Relaxed structures: SnGeSe4

In a sheet of SnGeSe4, a fraction x of the Se atoms was replaced by S. Every composition used one cell of 12 atoms with 8 of these sites, and the atoms and the in-plane lattice relaxed.

A sheet of Sn2Ge2Se5S3, relaxed in PBEsol (VASP):
12
Lattice="0 -7.2645 0 6.29 3.6323 0 0 0 16.0867" pbc="T T F"
Se 2.188 -3.63 6.507
Se 5.143 -1.816 6.484
Se 2.188 -0.002 6.507
S 5.138 1.816 6.652
Sn 0.006 -3.626 8.06
Ge 3.123 -1.816 8.051
Sn 0.006 -0.006 8.06
Ge 3.148 1.816 8.053
S 1.163 -5.448 9.468
S 1.158 -1.816 9.473
Se 4.095 -3.629 9.601
Se 4.095 -0.004 9.601
